Hf4CuZnN2 (P-6m2)

Hf4CuZnN2 was modelled from Hf4AuZnN2 (P-6m2) by replacing Au by Cu.

The geometry is from r2SCAN (our DFT code, 500 eV cutoff) under symmetry constraints. Values from the hybrid HSE06 (our DFT code), PBEsol (our DFT code) and the hybrid HISS+SOC (our DFT code) follow a separate relaxation.

Computing times, on virtual CPUs of a shared AMD EPYC server
Method | k-points | One run
r2SCAN (our DFT code) | 14×14×3 | 89 s on 1 CPU
r2SCAN (GPAW) | 14×14×3 | not given
PBEsol (our DFT code) | 14×14×3 | 53 s on 1 CPU
r2SCAN+SOC (our DFT code) | 14×14×3 | 4.2 min on 4 CPUs
MS-PBEl (VASP) | 14×14×3 | not given
HSE06 (our DFT code) | 11×11×3 | 37 s on 8 CPUs
HISS+SOC (our DFT code) | 11×11×3 | 2.9 min on 16 CPUs
One run is the wall time to compute the 8-atom cell from scratch, at fixed geometry with those k-points, plus any analysis of its bands, orbitals and charges, which differs between methods.

HSE06 tends to make a metal's bands too wide and its moments too large, so a GGA is often nearer to measurement. HISS+SOC tends to make a metal's bands too wide and its moments too large, so a GGA is often nearer to measurement. HISS is a doubly range-separated hybrid on PBE, with exact exchange only at middle range. The density of states is a broadened average over interpolated bands, and can be 20% or more from the value at the Fermi level itself. A review of the runs doubts the density of states from HSE06 (our DFT code) and HISS+SOC (our DFT code), as the k-mesh, or the interpolation on it, may be too coarse.

Hexagonal, P-6m2 (No. 187), with a = 3.207 Å, c = 13.667 Å
N 2h (1/3, 2/3, 0.2458)
Zn 1b (0, 0, 1/2)
Hf 2i (2/3, 1/3, 0.3373), 2g (0, 0, 0.1527)
Cu 1e (2/3, 1/3, 0)

At 0 K, PBEsol finds an imaginary vibration in a supercell of 400 atoms, which may only come from too few k-points.

Property | r2SCAN | HSE06 | PBEsol | HISS+SOC
Formation energy (eV/atom) | −0.966 | −0.911 | −0.960 | n/a
Volume per atom (Å³) | 15.22 | 15.47 | 14.94 | 15.33
Bulk modulus (GPa) | n/a | n/a | 159 | n/a
Density of states at E_F (states/eV per atom) | 0.56 | 0.41 | 0.60 | 0.37
Highest phonon at Γ (cm⁻¹) | n/a | n/a | 536 | n/a

It has no band gap in r2SCAN, and the states at the Fermi level are mainly Hf d. It has none in HSE06 or HISS+SOC either.